Relaxed structures: Ni2AgCu5

Biaxial strain was applied to Ni2AgCu5 in the (010) plane. Positive strain is tensile. Indices refer to the conventional cell of the ordered crystal (C2/m). On the hexagonal axes of the simpler crystal in which Cu and Ag aren't told apart, (010) is of the type {11-20}. The atoms and the rest of the lattice relaxed, so that the only stress is the imposed one.

Ni2AgCu5 (C2/m), spin-polarized, relaxed in PBEsol:
{"group": "C2/m", "cell": {"a": 16.702, "b": 2.567, "c": 4.401, "beta": 94.44}, "sites": [["Ag", "2d", 0, 0.5, 0.5], ["Cu", "2a", 0, 0, 0], ["Cu", "4i", 0.1291, 0.5, 0.8833], ["Cu", "4i", 0.1326, 0, 0.3752], ["Ni", "4i", 0.249, 0, 0.7524]]}

Ni2AgCu5 (C2/m), -2% biaxial strain in the (010) plane, spin-polarized, relaxed in PBEsol:
{"group": "C2/m", "cell": {"a": 16.368, "b": 2.621, "c": 4.313, "beta": 94.44}, "sites": [["Ag", "2d", 0, 0.5, 0.5], ["Cu", "2a", 0, 0, 0], ["Cu", "4i", 0.1291, 0.5, 0.8807], ["Cu", "4i", 0.132, 0, 0.3714], ["Ni", "4i", 0.249, 0, 0.7518]]}

Ni2AgCu5 (C2/m), -2% biaxial strain in the (010) plane, spin-polarized, relaxed in r2SCAN:
{"group": "C2/m", "cell": {"a": 16.453, "b": 2.635, "c": 4.327, "beta": 94.27}, "sites": [["Ag", "2d", 0, 0.5, 0.5], ["Cu", "2a", 0, 0, 0], ["Cu", "4i", 0.1291, 0.5, 0.8813], ["Cu", "4i", 0.1323, 0, 0.3715], ["Ni", "4i", 0.2489, 0, 0.7521]]}

Ni2AgCu5 (C2/m), -1% biaxial strain in the (010) plane, spin-polarized, relaxed in PBEsol:
{"group": "C2/m", "cell": {"a": 16.535, "b": 2.593, "c": 4.357, "beta": 94.44}, "sites": [["Ag", "2d", 0, 0.5, 0.5], ["Cu", "2a", 0, 0, 0], ["Cu", "4i", 0.1291, 0.5, 0.8819], ["Cu", "4i", 0.1323, 0, 0.3733], ["Ni", "4i", 0.249, 0, 0.7521]]}

Ni2AgCu5 (C2/m), -1% biaxial strain in the (010) plane, spin-polarized, relaxed in r2SCAN:
{"group": "C2/m", "cell": {"a": 16.621, "b": 2.606, "c": 4.371, "beta": 94.27}, "sites": [["Ag", "2d", 0, 0.5, 0.5], ["Cu", "2a", 0, 0, 0], ["Cu", "4i", 0.129, 0.5, 0.8826], ["Cu", "4i", 0.1326, 0, 0.3734], ["Ni", "4i", 0.2489, 0, 0.7525]]}

Ni2AgCu5 (C2/m), +1% biaxial strain in the (010) plane, spin-polarized, relaxed in PBEsol:
{"group": "C2/m", "cell": {"a": 16.869, "b": 2.545, "c": 4.445, "beta": 94.44}, "sites": [["Ag", "2d", 0, 0.5, 0.5], ["Cu", "2a", 0, 0, 0], ["Cu", "4i", 0.1292, 0.5, 0.8847], ["Cu", "4i", 0.1329, 0, 0.3771], ["Ni", "4i", 0.249, 0, 0.7527]]}

Ni2AgCu5 (C2/m), +1% biaxial strain in the (010) plane, spin-polarized, relaxed in r2SCAN (doubtful):
{"group": "C2/m", "cell": {"a": 16.957, "b": 2.56, "c": 4.46, "beta": 94.27}, "sites": [["Ag", "2d", 0, 0.5, 0.5], ["Cu", "2a", 0, 0, 0], ["Cu", "4i", 0.1291, 0.5, 0.8853], ["Cu", "4i", 0.1333, 0, 0.3771], ["Ni", "4i", 0.2488, 0, 0.7533]]}

Ni2AgCu5 (C2/m), +2% biaxial strain in the (010) plane, spin-polarized, relaxed in PBEsol:
{"group": "C2/m", "cell": {"a": 17.036, "b": 2.528, "c": 4.489, "beta": 94.44}, "sites": [["Ag", "2d", 0, 0.5, 0.5], ["Cu", "2a", 0, 0, 0], ["Cu", "4i", 0.1293, 0.5, 0.886], ["Cu", "4i", 0.1332, 0, 0.3789], ["Ni", "4i", 0.2489, 0, 0.7529]]}

Ni2AgCu5 (C2/m), +2% biaxial strain in the (010) plane, spin-polarized, relaxed in r2SCAN (doubtful):
{"group": "C2/m", "cell": {"a": 17.125, "b": 2.543, "c": 4.504, "beta": 94.27}, "sites": [["Ag", "2d", 0, 0.5, 0.5], ["Cu", "2a", 0, 0, 0], ["Cu", "4i", 0.1292, 0.5, 0.8866], ["Cu", "4i", 0.1337, 0, 0.3789], ["Ni", "4i", 0.2488, 0, 0.7537]]}

Ni2AgCu5 (C2/m), +2% biaxial strain in the (010) plane, other dimensions held, spin-polarized, relaxed in PBEsol:
{"group": "C2/m", "cell": {"a": 17.036, "b": 2.567, "c": 4.489, "beta": 94.44}, "sites": [["Ag", "2d", 0, 0.5, 0.5], ["Cu", "2a", 0, 0, 0], ["Cu", "4i", 0.1295, 0.5, 0.885], ["Cu", "4i", 0.1332, 0, 0.3774], ["Ni", "4i", 0.249, 0, 0.7528]]}

Ni2AgCu5 (C2/m), +2% biaxial strain in the (010) plane, other dimensions held, spin-polarized, relaxed in r2SCAN (doubtful):
{"group": "C2/m", "cell": {"a": 17.125, "b": 2.582, "c": 4.504, "beta": 94.27}, "sites": [["Ag", "2d", 0, 0.5, 0.5], ["Cu", "2a", 0, 0, 0], ["Cu", "4i", 0.1294, 0.5, 0.8856], ["Cu", "4i", 0.1336, 0, 0.3774], ["Ni", "4i", 0.2488, 0, 0.7536]]}
